Trigonal Nb2S2TeSe from first principles

Nb2S2TeSe was modelled from MoSSe (R3m; itself made from MoS2 by substitution) by replacing Mo by Nb, then making a 1 + 1 superlattice of Se and Te (0001) planes.

We optimised the atoms and lattice with plane-wave PBE+D3(BJ) in VASP, keeping the symmetry.

Computing times, on virtual CPUs of a shared server
Method | k-points | One run
PBE+D3(BJ) (VASP) | 8×8×8 | 2.6 min on 1 CPU
One run is the wall time to compute the 6-atom cell from scratch, at fixed geometry with those k-points, plus any analysis of its bands, orbitals and charges, which differs between methods.

The density of states is a broadened average over interpolated bands, and can be 20% or more from the value at the Fermi level itself. The formation energy's elemental references include the S8 molecule.

The crystal is trigonal (R3m). Its primitive cell in extended XYZ format, in Å:
6
Lattice="3.4087 0 0 -1.7044 2.9521 0 1.7044 -0.984 12.2919" pbc="T T T"
S 3.409 0 4.63
S 1.704 0.984 10.605
Te 0 1.968 1.757
Se 3.409 0 7.834
Nb 1.704 0.984 6.117
Nb 0 1.968 12.054

Property | PBE+D3(BJ)
Formation energy (eV/atom) | −0.901
Volume per atom (Å³) | 20.62
Density of states within 0.4 eV of E_F (states/eV per atom) | 0.75

It has no band gap in PBE+D3(BJ), and the states at the Fermi level are mainly Nb d.